Sn3GeS6SeTe (Cm)

Sn3GeS6SeTe was derived from Sn4S6SeTe (R3m; itself made from SnS2 by substitution) by replacing 25% of the Sn by Ge in an ordered pattern.

The geometry is from PBEsol (GPAW, 550 eV cutoff) under symmetry constraints. Single-point runs followed with the hybrid HSE06 (VASP). Values from the machine-learned potential PET-OMat-S follow a separate relaxation.

Computing times, on virtual CPUs of a shared Intel Xeon server
Method | k-points | One run
PBEsol (GPAW) | 5×5×5 | 3.8 min on 4 CPUs
r2SCAN (VASP) | 5×5×5 | not given
HSE06 (VASP) | 3×3×3 | not given
PET-OMat-S | n/a | under 1 s on 1 CPU
One run is the wall time to compute the 12-atom cell from scratch, at fixed geometry with those k-points, plus any analysis of its bands, orbitals and charges, which differs between methods.

Spin-orbit coupling is left out of the properties listed below, though the crystal holds Te. The formation energy's elemental references include the S8 molecule.

Method | Band gap (eV) | Formation energy (eV/atom) | Volume per atom (Å³) | Bulk modulus (GPa)
PBEsol | 0.00 | −0.326 | 23.56 | n/a
HSE06 | 0.37 | n/a | n/a | n/a
PET-OMat-S | n/a | −0.271 | 24.90 | 38

It has no band gap in PBEsol.

At 0 K, PET-OMat-S finds no imaginary vibration at the zone centre. Its PBEsol energy of mixing from Sn4S6SeTe and Ge4S6SeTe in the R3m structure is +9 meV/atom.

The crystal is monoclinic (Cm). Its primitive cell in extended XYZ format, in Å:
12
Lattice="3.6006 5.8643 2.0788 0.05 5.91 -4.368 -3.7578 5.91 2.2273" pbc="T T T"
S -1.819 8.117 -1.05
S 0.036 8.159 2.038
S 1.783 8.159 -0.988
S 1.765 5.088 1.019
S -0.108 5.062 -2.085
S -1.86 5.062 0.949
Se -0.08 2.081 -0.046
Ge 1.773 9.565 1.023
Sn -0.01 9.563 -2.229
Sn -0.026 6.603 -0.015
Sn -1.935 9.563 1.105
Te -0.054 11.4 -0.031

Ge has 4 S at 2.42 to 2.45, 1 Se at 2.59 and 1 Te at 2.79 Å.